Relaxed structures: CeIrSb

In CeIrSb, one Sb atom in 8 was replaced by Si or Ge. All runs used one cell of 24 atoms, in which the atoms and the lattice relaxed.

CeIrSb (Pnma), relaxed in N12 (VASP):
{"group": "Pnma", "cell": {"a": 7.148, "b": 4.529, "c": 7.888}, "sites": [["Ce", "4c", 0.0105, 0.25, 0.1957], ["Ir", "4c", 0.2145, 0.75, 0.4123], ["Sb", "4c", 0.1786, 0.25, 0.5859]]}

CeIrSb (Pnma), relaxed in r2SCAN+rVV10 (our DFT code):
{"group": "Pnma", "cell": {"a": 7.238, "b": 4.554, "c": 7.9}, "sites": [["Ce", "4c", 0.0113, 0.75, 0.1923], ["Ir", "4c", 0.2203, 0.25, 0.4171], ["Sb", "4c", 0.1758, 0.75, 0.5891]]}

Ge substituting for Sb in CeIrSb (Pnma), 1 in 8, relaxed in r2SCAN (our DFT code):
24
Lattice="-7.2559 4.5431 -0.0103 7.2559 4.5431 0.0103 -0.0115 -4.5431 -7.8935" pbc="T T T"
Ir -5.179 1.136 -7.225
Ge -2.384 1.136 -7.225
Ir 2.047 1.136 -7.243
Sb 4.92 1.136 -7.2
Ce -0.132 -1.06 -6.364
Ce -0.132 3.331 -6.364
Ce -3.682 3.324 -5.521
Ce 3.574 3.491 -5.51
Sb -6.022 1.136 -4.672
Ir -1.663 1.136 -4.705
Sb 1.358 1.136 -4.637
Ir 5.665 1.136 -4.592
Ir -5.682 3.394 -3.288
Ir 1.574 3.421 -3.277
Sb -1.287 3.385 -3.241
Sb 5.969 3.429 -3.231
Ce -3.595 1.136 -2.447
Ce 3.758 1.136 -2.382
Ce 0.103 1.136 -1.506
Ce 0.033 5.679 -1.48
Sb -4.921 3.413 -0.703
Sb 2.335 3.402 -0.693
Ir 5.229 3.31 -0.603
Ir -2.027 3.504 -0.614

Ge substituting for Sb in CeIrSb (Pnma), 1 in 8, relaxed in PBEsol (our DFT code):
24
Lattice="-7.1189 4.5054 -0.0094 7.1189 4.5054 0.0094 -0.0103 -4.5054 -7.8779" pbc="T T T"
Ir -5.097 1.126 -7.194
Ge -2.339 1.126 -7.217
Ir 1.997 1.126 -7.21
Sb 4.828 1.126 -7.197
Ce -0.119 -1.057 -6.354
Ce -0.119 3.31 -6.354
Ce -3.608 3.304 -5.507
Ce 3.51 3.455 -5.498
Ir -1.624 1.126 -4.709
Sb -5.909 1.126 -4.647
Sb 1.317 1.126 -4.618
Ir 5.538 1.126 -4.6
Ir -5.556 3.368 -3.267
Ir 1.563 3.39 -3.257
Sb -1.261 3.359 -3.244
Sb 5.858 3.399 -3.235
Ce -3.523 1.126 -2.442
Ce 3.675 1.126 -2.381
Ce 0.094 1.126 -1.5
Ce 0.029 5.632 -1.475
Sb -4.823 3.383 -0.691
Sb 2.296 3.375 -0.682
Ir 5.134 3.29 -0.623
Ir -1.985 3.468 -0.632

Ge substituting for Sb in CeIrSb (Pnma), 1 in 8, relaxed in N12 (VASP):
24
Lattice="-7.1099 4.5093 -0.006 7.1099 4.5093 0.006 -0.0067 -4.5093 -7.8628" pbc="T T T"
Ir -5.049 1.127 -7.168
Ge -2.298 1.127 -7.214
Ir 2.045 1.127 -7.175
Sb 4.841 1.127 -7.195
Ce -0.105 -1.067 -6.321
Ce -0.105 3.322 -6.321
Ce -3.602 3.317 -5.514
Ce 3.507 3.447 -5.508
Ir -1.568 1.127 -4.706
Sb -5.874 1.127 -4.62
Sb 1.327 1.127 -4.595
Ir 5.573 1.127 -4.613
Sb -1.279 3.369 -3.252
Ir -5.592 3.374 -3.243
Ir 1.518 3.39 -3.236
Sb 5.831 3.395 -3.246
Ce -3.506 1.127 -2.407
Ce 3.659 1.127 -2.349
Ce 0.083 1.127 -1.527
Ce 0.037 5.637 -1.5
Sb -4.841 3.383 -0.676
Sb 2.269 3.381 -0.67
Ir -2.031 3.456 -0.652
Ir 5.079 3.308 -0.646

Ge substituting for Sb in CeIrSb (Pnma), 1 in 8, relaxed in r2SCAN+rVV10 (our DFT code):
24
Lattice="-7.2011 4.5235 -0.01 7.2011 4.5235 0.01 -0.0111 -4.5235 -7.8859" pbc="T T T"
Ir -5.144 1.131 -7.211
Ge -2.365 1.131 -7.219
Ir 2.031 1.131 -7.227
Sb 4.883 1.131 -7.196
Ce -0.125 -1.059 -6.36
Ce -0.125 3.321 -6.36
Ce -3.65 3.312 -5.514
Ce 3.551 3.473 -5.504
Sb -5.974 1.131 -4.662
Ir -1.641 1.131 -4.705
Sb 1.342 1.131 -4.63
Ir 5.62 1.131 -4.596
Ir -5.636 3.381 -3.278
Ir 1.565 3.404 -3.268
Sb -1.278 3.372 -3.241
Sb 5.923 3.413 -3.231
Ce -3.566 1.131 -2.444
Ce 3.722 1.131 -2.383
Ce 0.096 1.131 -1.503
Ce 0.03 5.654 -1.476
Sb -4.883 3.398 -0.699
Sb 2.318 3.387 -0.689
Ir 5.187 3.301 -0.612
Ir -2.014 3.485 -0.622

Ge substituting for Sb in CeIrSb (Pnma), 1 in 8, relaxed in HSE06 (our DFT code):
24
Lattice="-7.1356 4.4982 -0.0116 7.1356 4.4982 0.0116 -0.0127 -4.4982 -7.8852" pbc="T T T"
Ir -5.129 1.125 -7.23
Ge -2.369 1.125 -7.204
Ir 1.985 1.125 -7.243
Sb 4.82 1.125 -7.181
Ce -0.114 -1.064 -6.362
Ce -0.114 3.313 -6.362
Ce -3.61 3.282 -5.514
Ce 3.525 3.466 -5.503
Sb -5.931 1.125 -4.671
Ir -1.626 1.125 -4.671
Sb 1.296 1.125 -4.645
Ir 5.544 1.125 -4.579
Ir -5.563 3.363 -3.289
Ir 1.573 3.384 -3.278
Sb -1.253 3.358 -3.231
Sb 5.882 3.39 -3.22
Ce -3.546 1.125 -2.442
Ce 3.672 1.125 -2.394
Ce 0.086 1.125 -1.512
Ce 0.017 5.623 -1.471
Sb -4.813 3.382 -0.709
Sb 2.322 3.366 -0.698
Ir 5.165 3.29 -0.6
Ir -1.971 3.457 -0.612
